Relaxed structures: Sr4ZrTi3O12

Hydrostatic pressure was applied to Sr4ZrTi3O12. The atoms and the lattice relaxed at each pressure.

Sr4ZrTi3O12 (Pmmm), unstable to distortion according to a learned potential, relaxed in PBEsol (VASP):
{"group": "Pmmm", "cell": {"a": 3.976, "b": 5.585, "c": 11.176}, "sites": [["O", "1b", 0.5, 0, 0], ["O", "1d", 0.5, 0, 0.5], ["O", "2t", 0.5, 0.5, 0.2588], ["O", "4u", 0, 0.2473, 0.3773], ["O", "4u", 0, 0.2605, 0.1313], ["Sr", "1f", 0.5, 0.5, 0], ["Sr", "1h", 0.5, 0.5, 0.5], ["Sr", "2s", 0.5, 0, 0.2607], ["Ti", "1c", 0, 0, 0.5], ["Ti", "2r", 0, 0.5, 0.2551], ["Zr", "1a", 0, 0, 0]]}

Sr4ZrTi3O12 (Pmmm), at 2 GPa, relaxed in PBEsol (VASP):
{"group": "Pmmm", "cell": {"a": 3.962, "b": 5.564, "c": 11.135}, "sites": [["O", "1b", 0.5, 0, 0], ["O", "1d", 0.5, 0, 0.5], ["O", "2t", 0.5, 0.5, 0.2588], ["O", "4u", 0, 0.2473, 0.3773], ["O", "4u", 0, 0.2605, 0.1314], ["Sr", "1f", 0.5, 0.5, 0], ["Sr", "1h", 0.5, 0.5, 0.5], ["Sr", "2s", 0.5, 0, 0.2603], ["Ti", "1c", 0, 0, 0.5], ["Ti", "2r", 0, 0.5, 0.2552], ["Zr", "1a", 0, 0, 0]]}

Sr4ZrTi3O12 (Pmmm), at 4 GPa, relaxed in PBEsol (VASP):
{"group": "Pmmm", "cell": {"a": 3.948, "b": 5.545, "c": 11.097}, "sites": [["O", "1b", 0.5, 0, 0], ["O", "1d", 0.5, 0, 0.5], ["O", "2t", 0.5, 0.5, 0.2587], ["O", "4u", 0, 0.2474, 0.3773], ["O", "4u", 0, 0.2604, 0.1314], ["Sr", "1f", 0.5, 0.5, 0], ["Sr", "1h", 0.5, 0.5, 0.5], ["Sr", "2s", 0.5, 0, 0.2599], ["Ti", "1c", 0, 0, 0.5], ["Ti", "2r", 0, 0.5, 0.2554], ["Zr", "1a", 0, 0, 0]]}

Sr4ZrTi3O12 (Pmmm), at 6 GPa, relaxed in PBEsol (VASP):
{"group": "Pmmm", "cell": {"a": 3.934, "b": 5.526, "c": 11.06}, "sites": [["O", "1b", 0.5, 0, 0], ["O", "1d", 0.5, 0, 0.5], ["O", "2t", 0.5, 0.5, 0.2587], ["O", "4u", 0, 0.2474, 0.3773], ["O", "4u", 0, 0.2604, 0.1315], ["Sr", "1f", 0.5, 0.5, 0], ["Sr", "1h", 0.5, 0.5, 0.5], ["Sr", "2s", 0.5, 0, 0.2596], ["Ti", "1c", 0, 0, 0.5], ["Ti", "2r", 0, 0.5, 0.2555], ["Zr", "1a", 0, 0, 0]]}
